Relaxed structures: HfLi2Au2Hg

Superlattices of HfLi2Au2Hg and HfLi2Ag2Hg were built with (010) interfaces. Each has n planes of Au and then n of Ag, and n was varied. Indices refer to the conventional cell of the ordered crystal (Cm). Each stands free: its atoms and lattice relaxed, so the two kinds of layer share one in-plane lattice. The two pure crystals are given unstrained, in the same structure.

HfLi2Au2Hg (Cm), relaxed in r2SCAN:
{"group": "Cm", "cell": {"a": 9.588, "b": 3.342, "c": 7.086, "beta": 108.88}, "sites": [["Au", "2a", 0.2827, 0, 0.1246], ["Au", "2a", 0.3564, 0, 0.6995], ["Hf", "2a", 0.479, 0.5, 0.0244], ["Hg", "2a", 0.0163, 0, 0.4729], ["Li", "2a", 0.1572, 0.5, 0.7992], ["Li", "2a", 0.2084, 0.5, 0.3795]]}

HfLi2Au2Hg (Cm), relaxed in HISS:
{"group": "Cm", "cell": {"a": 9.596, "b": 3.342, "c": 7.076, "beta": 109.25}, "sites": [["Au", "2a", 0.2899, 0, 0.1279], ["Au", "2a", 0.3509, 0, 0.696], ["Hf", "2a", 0.4831, 0.5, 0.0217], ["Hg", "2a", 0.0141, 0, 0.4762], ["Li", "2a", 0.1579, 0.5, 0.8005], ["Li", "2a", 0.2042, 0.5, 0.3777]]}

HfLi2Au2Hg (Cm), relaxed in HSE06:
{"group": "Cm", "cell": {"a": 9.604, "b": 3.344, "c": 7.086, "beta": 109.13}, "sites": [["Au", "2a", 0.2878, 0, 0.1269], ["Au", "2a", 0.3519, 0, 0.6966], ["Hf", "2a", 0.4821, 0.5, 0.0222], ["Hg", "2a", 0.0149, 0, 0.4755], ["Li", "2a", 0.1577, 0.5, 0.8007], ["Li", "2a", 0.2056, 0.5, 0.3781]]}

HfLi2AgAuHg (Pm), 1 + 1 superlattice, relaxed in PBEsol:
{"group": "Pm", "cell": {"a": 6.973, "b": 3.251, "c": 9.714, "beta": 108.89}, "sites": [["Ag", "1a", 0.3097, 0, 0.6507], ["Ag", "1a", 0.8707, 0, 0.7118], ["Au", "1b", 0.3079, 0.5, 0.1438], ["Au", "1b", 0.8689, 0.5, 0.212], ["Hf", "1a", 0.9758, 0, 0.0202], ["Hf", "1b", 0.9692, 0.5, 0.5065], ["Hg", "1a", 0.5255, 0, 0.9848], ["Hg", "1b", 0.5299, 0.5, 0.4949], ["Li", "1a", 0.2054, 0, 0.339], ["Li", "1a", 0.6145, 0, 0.2943], ["Li", "1b", 0.1982, 0.5, 0.8411], ["Li", "1b", 0.6244, 0.5, 0.8006]]}

HfLi2AgAuHg (Pm), 1 + 1 superlattice, relaxed in HISS:
{"group": "Pm", "cell": {"a": 7.021, "b": 3.301, "c": 9.862, "beta": 108.69}, "sites": [["Ag", "1a", 0.3107, 0, 0.6518], ["Ag", "1a", 0.872, 0, 0.711], ["Au", "1b", 0.3074, 0.5, 0.1444], ["Au", "1b", 0.8697, 0.5, 0.211], ["Hf", "1a", 0.9769, 0, 0.0223], ["Hf", "1b", 0.9672, 0.5, 0.5037], ["Hg", "1a", 0.5241, 0, 0.9852], ["Hg", "1b", 0.5281, 0.5, 0.4937], ["Li", "1a", 0.2045, 0, 0.3381], ["Li", "1a", 0.6148, 0, 0.2937], ["Li", "1b", 0.1978, 0.5, 0.842], ["Li", "1b", 0.6268, 0.5, 0.8031]]}

HfLi2AgAuHg (Pm), 1 + 1 superlattice, relaxed in HSE06:
{"group": "Pm", "cell": {"a": 7.046, "b": 3.299, "c": 9.848, "beta": 108.74}, "sites": [["Ag", "1a", 0.3097, 0, 0.6513], ["Ag", "1a", 0.8727, 0, 0.7124], ["Au", "1b", 0.3069, 0.5, 0.1442], ["Au", "1b", 0.8706, 0.5, 0.2123], ["Hf", "1a", 0.9765, 0, 0.0225], ["Hf", "1b", 0.9674, 0.5, 0.5052], ["Hg", "1a", 0.5244, 0, 0.984], ["Hg", "1b", 0.5286, 0.5, 0.4928], ["Li", "1a", 0.2042, 0, 0.3386], ["Li", "1a", 0.615, 0, 0.2926], ["Li", "1b", 0.1974, 0.5, 0.8422], ["Li", "1b", 0.6265, 0.5, 0.8018]]}

HfLi2AgAuHg (Pc), 2 + 2 superlattice, unstable to distortion according to a learned potential, relaxed in PBEsol:
{"group": "Pc", "cell": {"a": 7.054, "b": 6.401, "c": 9.744, "beta": 108.86}, "sites": [["Ag", "2a", 0.3193, 0.3774, 0.1504], ["Ag", "2a", 0.8591, 0.3738, 0.2137], ["Au", "2a", 0.2994, 0.1269, 0.6402], ["Au", "2a", 0.8789, 0.1239, 0.716], ["Hf", "2a", 0.9702, 0.3754, 0.5162], ["Hf", "2a", 0.9733, 0.1254, 0.0134], ["Hg", "2a", 0.529, 0.3764, 0.4844], ["Hg", "2a", 0.5312, 0.1256, 0.9943], ["Li", "2a", 0.202, 0.3725, 0.8398], ["Li", "2a", 0.2031, 0.1231, 0.3399], ["Li", "2a", 0.6169, 0.1112, 0.2968], ["Li", "2a", 0.6178, 0.3607, 0.7947]]}

HfLi2AgAuHg (Pc), 2 + 2 superlattice, unstable to distortion according to a learned potential, relaxed in HISS:
{"group": "Pc", "cell": {"a": 7.1, "b": 6.514, "c": 9.871, "beta": 108.63}, "sites": [["Ag", "2a", 0.3214, 0.3779, 0.1529], ["Ag", "2a", 0.8588, 0.3733, 0.2131], ["Au", "2a", 0.2974, 0.1264, 0.64], ["Au", "2a", 0.8815, 0.1224, 0.7153], ["Hf", "2a", 0.9699, 0.3734, 0.5172], ["Hf", "2a", 0.9734, 0.1248, 0.0125], ["Hg", "2a", 0.5277, 0.3766, 0.4839], ["Hg", "2a", 0.5288, 0.1238, 0.9933], ["Li", "2a", 0.2015, 0.3707, 0.8395], ["Li", "2a", 0.2024, 0.1224, 0.3398], ["Li", "2a", 0.6177, 0.1095, 0.2968], ["Li", "2a", 0.6194, 0.3581, 0.7957]]}

HfLi2AgAuHg (Pc), 2 + 2 superlattice, unstable to distortion according to a learned potential, relaxed in HSE06:
{"group": "Pc", "cell": {"a": 7.122, "b": 6.508, "c": 9.864, "beta": 108.65}, "sites": [["Ag", "2a", 0.32, 0.3777, 0.152], ["Ag", "2a", 0.8601, 0.3733, 0.2145], ["Au", "2a", 0.2975, 0.1266, 0.6401], ["Au", "2a", 0.8818, 0.123, 0.7166], ["Hf", "2a", 0.9699, 0.374, 0.5178], ["Hf", "2a", 0.9731, 0.1247, 0.0137], ["Hg", "2a", 0.5281, 0.3767, 0.4827], ["Hg", "2a", 0.5293, 0.1244, 0.9924], ["Li", "2a", 0.201, 0.371, 0.8398], ["Li", "2a", 0.2021, 0.1224, 0.3404], ["Li", "2a", 0.6178, 0.1096, 0.2958], ["Li", "2a", 0.6193, 0.3584, 0.7943]]}

HfLi2Ag2Hg (Cm), unstable to distortion according to a learned potential, relaxed in PBEsol:
{"group": "Cm", "cell": {"a": 10.056, "b": 3.084, "c": 7.132, "beta": 108.45}, "sites": [["Ag", "2a", 0.2821, 0, 0.1297], ["Ag", "2a", 0.3601, 0, 0.6914], ["Hf", "2a", 0.4892, 0.5, 0.0355], ["Hg", "2a", 0.0035, 0, 0.4623], ["Li", "2a", 0.1623, 0.5, 0.7931], ["Li", "2a", 0.2029, 0.5, 0.3879]]}

HfLi2Ag2Hg (Cm), unstable to distortion according to a learned potential, relaxed in HISS:
{"group": "Cm", "cell": {"a": 10.143, "b": 3.225, "c": 7.033, "beta": 108.05}, "sites": [["Ag", "2a", 0.2874, 0, 0.1285], ["Ag", "2a", 0.3535, 0, 0.6887], ["Hf", "2a", 0.4916, 0.5, 0.0341], ["Hg", "2a", 0.0063, 0, 0.4697], ["Li", "2a", 0.1616, 0.5, 0.7967], ["Li", "2a", 0.1995, 0.5, 0.3824]]}

HfLi2Ag2Hg (Cm), unstable to distortion according to a learned potential, relaxed in HSE06:
{"group": "Cm", "cell": {"a": 10.12, "b": 3.21, "c": 7.088, "beta": 108.23}, "sites": [["Ag", "2a", 0.2858, 0, 0.1284], ["Ag", "2a", 0.3543, 0, 0.6892], ["Hf", "2a", 0.4901, 0.5, 0.034], ["Hg", "2a", 0.0075, 0, 0.4689], ["Li", "2a", 0.1614, 0.5, 0.7969], ["Li", "2a", 0.2009, 0.5, 0.3825]]}
